Relaxed structures: Tm2Ni2Al

Films of Tm2Ni2Al with (100) faces were cut to different thicknesses. Each has the bulk's composition, and bare surfaces. The in-plane lattice was held at the bulk's, and all atoms relaxed.

Tm2Ni2Al (Immm), spin-polarized, relaxed in r2SCAN (doubtful):
{"group": "Immm", "cell": {"a": 4.128, "b": 5.325, "c": 8.278}, "sites": [["Al", "2b", 0, 0.5, 0.5], ["Ni", "4g", 0, 0.263, 0], ["Tm", "4i", 0, 0, 0.2993]]}

The (100) surface of Tm2Ni2Al (Immm), 4.1 Å film, spin-polarized, relaxed in PBEsol:
10
Lattice="5.2648 0 0 0 8.3158 0 0 0 15.0332" pbc="T T F"
Al 0 0 6.235
Tm 2.632 1.946 6.342
Tm 2.632 6.37 6.342
Ni 1.151 4.158 7.069
Ni 4.114 4.158 7.069
Ni 1.482 0 7.964
Ni 3.783 0 7.964
Tm 0 2.212 8.691
Tm 0 6.104 8.691
Al 2.632 4.158 8.798
